Relaxed structures: Nb6VPd

In Nb6VPd, one V atom in 4 was replaced by Ta or W. All runs used one cell of 32 atoms, in which the atoms and the lattice relaxed.

Nb6VPd (I4/mmm), relaxed in r2SCAN+SOC:
{"group": "I4/mmm", "cell": {"a": 4.605, "c": 12.891}, "sites": [["Nb", "4e", 0, 0, 0.2444], ["Nb", "8g", 0, 0.5, 0.1235], ["Pd", "2b", 0, 0, 0.5], ["V", "2a", 0, 0, 0]]}

Nb6VPd (I4/mmm), relaxed in HSE06:
{"group": "I4/mmm", "cell": {"a": 4.581, "c": 12.885}, "sites": [["Nb", "4e", 0, 0, 0.2443], ["Nb", "8g", 0, 0.5, 0.1237], ["Pd", "2b", 0, 0, 0.5], ["V", "2a", 0, 0, 0]]}

Ta substituting for V in Nb6VPd (I4/mmm), 1 in 4, relaxed in r2SCAN:
{"group": "I4/mmm", "cell": {"a": 6.526, "c": 25.878}, "sites": [["Nb", "4e", 0, 0, 0.1229], ["Nb", "4e", 0, 0, 0.3769], ["Nb", "8g", 0, 0.5, 0.1284], ["Nb", "16m", 0.2473, 0.2473, 0.4373], ["Nb", "16m", 0.2496, 0.2496, 0.1886], ["Pd", "4c", 0, 0.5, 0], ["Pd", "4e", 0, 0, 0.2503], ["Ta", "2a", 0, 0, 0], ["V", "2b", 0, 0, 0.5], ["V", "4d", 0, 0.5, 0.25]]}

Ta substituting for V in Nb6VPd (I4/mmm), 1 in 4, relaxed in PBEsol:
{"group": "I4/mmm", "cell": {"a": 6.474, "c": 25.632}, "sites": [["Nb", "4e", 0, 0, 0.1231], ["Nb", "4e", 0, 0, 0.3767], ["Nb", "8g", 0, 0.5, 0.1282], ["Nb", "16m", 0.2473, 0.2473, 0.4373], ["Nb", "16m", 0.2497, 0.2497, 0.1887], ["Pd", "4c", 0, 0.5, 0], ["Pd", "4e", 0, 0, 0.2503], ["Ta", "2a", 0, 0, 0], ["V", "2b", 0, 0, 0.5], ["V", "4d", 0, 0.5, 0.25]]}

Ta substituting for V in Nb6VPd (I4/mmm), 1 in 4, relaxed in r2SCAN+SOC:
{"group": "I4/mmm", "cell": {"a": 6.527, "c": 25.875}, "sites": [["Nb", "4e", 0, 0, 0.1228], ["Nb", "4e", 0, 0, 0.3769], ["Nb", "8g", 0, 0.5, 0.1283], ["Nb", "16m", 0.2473, 0.2473, 0.4373], ["Nb", "16m", 0.2496, 0.2496, 0.1886], ["Pd", "4c", 0, 0.5, 0], ["Pd", "4e", 0, 0, 0.2503], ["Ta", "2a", 0, 0, 0], ["V", "2b", 0, 0, 0.5], ["V", "4d", 0, 0.5, 0.25]]}

Ta substituting for V in Nb6VPd (I4/mmm), 1 in 4, relaxed in HSE06:
{"group": "I4/mmm", "cell": {"a": 6.496, "c": 25.84}, "sites": [["Nb", "4e", 0, 0, 0.1224], ["Nb", "4e", 0, 0, 0.3769], ["Nb", "8g", 0, 0.5, 0.1285], ["Nb", "16m", 0.2467, 0.2467, 0.4372], ["Nb", "16m", 0.2494, 0.2494, 0.1885], ["Pd", "4c", 0, 0.5, 0], ["Pd", "4e", 0, 0, 0.2504], ["Ta", "2a", 0, 0, 0], ["V", "2b", 0, 0, 0.5], ["V", "4d", 0, 0.5, 0.25]]}

W substituting for V in Nb6VPd (I4/mmm), 1 in 4, relaxed in r2SCAN:
{"group": "I4/mmm", "cell": {"a": 6.512, "c": 25.889}, "sites": [["Nb", "4e", 0, 0, 0.1233], ["Nb", "4e", 0, 0, 0.3773], ["Nb", "8g", 0, 0.5, 0.1281], ["Nb", "16m", 0.2498, 0.2498, 0.4381], ["Nb", "16m", 0.2499, 0.2499, 0.3115], ["Pd", "4c", 0, 0.5, 0], ["Pd", "4e", 0, 0, 0.2499], ["V", "2b", 0, 0, 0.5], ["V", "4d", 0, 0.5, 0.25], ["W", "2a", 0, 0, 0]]}

W substituting for V in Nb6VPd (I4/mmm), 1 in 4, relaxed in PBEsol:
{"group": "I4/mmm", "cell": {"a": 6.463, "c": 25.626}, "sites": [["Nb", "4e", 0, 0, 0.1234], ["Nb", "4e", 0, 0, 0.3771], ["Nb", "8g", 0, 0.5, 0.128], ["Nb", "16m", 0.2495, 0.2495, 0.438], ["Nb", "16m", 0.2499, 0.2499, 0.3115], ["Pd", "4c", 0, 0.5, 0], ["Pd", "4e", 0, 0, 0.2498], ["V", "2b", 0, 0, 0.5], ["V", "4d", 0, 0.5, 0.25], ["W", "2a", 0, 0, 0]]}

W substituting for V in Nb6VPd (I4/mmm), 1 in 4, relaxed in r2SCAN+SOC:
{"group": "I4/mmm", "cell": {"a": 6.513, "c": 25.885}, "sites": [["Nb", "4e", 0, 0, 0.1233], ["Nb", "4e", 0, 0, 0.3773], ["Nb", "8g", 0, 0.5, 0.128], ["Nb", "16m", 0.2498, 0.2498, 0.4381], ["Nb", "16m", 0.2499, 0.2499, 0.3116], ["Pd", "4c", 0, 0.5, 0], ["Pd", "4e", 0, 0, 0.2499], ["V", "2b", 0, 0, 0.5], ["V", "4d", 0, 0.5, 0.25], ["W", "2a", 0, 0, 0]]}

W substituting for V in Nb6VPd (I4/mmm), 1 in 4, relaxed in HSE06:
{"group": "I4/mmm", "cell": {"a": 6.478, "c": 25.874}, "sites": [["Nb", "4e", 0, 0, 0.1232], ["Nb", "4e", 0, 0, 0.3772], ["Nb", "8g", 0, 0.5, 0.1282], ["Nb", "16m", 0.2494, 0.2494, 0.4381], ["Nb", "16m", 0.2499, 0.2499, 0.3116], ["Pd", "4c", 0, 0.5, 0], ["Pd", "4e", 0, 0, 0.2499], ["V", "2b", 0, 0, 0.5], ["V", "4d", 0, 0.5, 0.25], ["W", "2a", 0, 0, 0]]}
